Relaxed structures: WCu5

Shear strain was applied to WCu5 between [1-100] and [11-20]. The strain is the decrease of the right angle between them, in hundredths of a radian. Indices refer to the conventional cell of the ordered crystal (P6322). On the hexagonal axes of the simpler crystal in which Cu and W aren't told apart, [11-20] is of the type <10-10> and [1-100] is of the type <11-20>. Only the atoms relaxed in the strained cells.

WCu5 (P6322), +1.8% shear strain between [1-100] and [11-20], relaxed in PBEsol (VASP):
{"group": "P2_1", "cell": {"a": 4.417, "b": 8.54, "c": 4.451, "beta": 119.22}, "sites": [["Cu", "2a", 0.0004, 0.75, 0.9986], ["Cu", "2a", 0.0086, 0.4988, 0.3335], ["Cu", "2a", 0.321, 0.0007, 0.326], ["Cu", "2a", 0.3332, 0.25, 0.6709], ["Cu", "2a", 0.3387, 0.5005, 0.0036], ["W", "2a", 0.3336, 0.75, 0.6634]]}

WCu5 (P6322), +3.6% shear strain between [1-100] and [11-20], relaxed in PBEsol (VASP):
{"group": "P2_1", "cell": {"a": 4.382, "b": 8.54, "c": 4.452, "beta": 118.44}, "sites": [["Cu", "2a", 0.0014, 0.75, 0.9979], ["Cu", "2a", 0.0163, 0.4978, 0.3365], ["Cu", "2a", 0.3131, 0.0013, 0.3229], ["Cu", "2a", 0.3327, 0.25, 0.6743], ["Cu", "2a", 0.3464, 0.5009, 0.0062], ["W", "2a", 0.3342, 0.75, 0.6609]]}

WCu5 (P6322), +5.4% shear strain between [1-100] and [11-20], relaxed in PBEsol (VASP):
{"group": "P2_1", "cell": {"a": 4.348, "b": 8.54, "c": 4.453, "beta": 117.66}, "sites": [["Cu", "2a", 0.0025, 0.75, 0.9976], ["Cu", "2a", 0.0244, 0.4968, 0.339], ["Cu", "2a", 0.3049, 0.0021, 0.3205], ["Cu", "2a", 0.3323, 0.2499, 0.6776], ["Cu", "2a", 0.3547, 0.5012, 0.0085], ["W", "2a", 0.3347, 0.7501, 0.6585]]}

WCu5 (P6322), +5.4% shear strain between [1-100] and [11-20], relaxed in r2SCAN (VASP):
{"group": "P2_1", "cell": {"a": 4.365, "b": 8.574, "c": 4.47, "beta": 117.66}, "sites": [["Cu", "2a", 0.0026, 0.75, 0.9963], ["Cu", "2a", 0.0261, 0.4969, 0.3395], ["Cu", "2a", 0.3024, 0.0019, 0.3196], ["Cu", "2a", 0.3319, 0.25, 0.678], ["Cu", "2a", 0.3572, 0.5012, 0.0092], ["W", "2a", 0.335, 0.75, 0.6576]]}
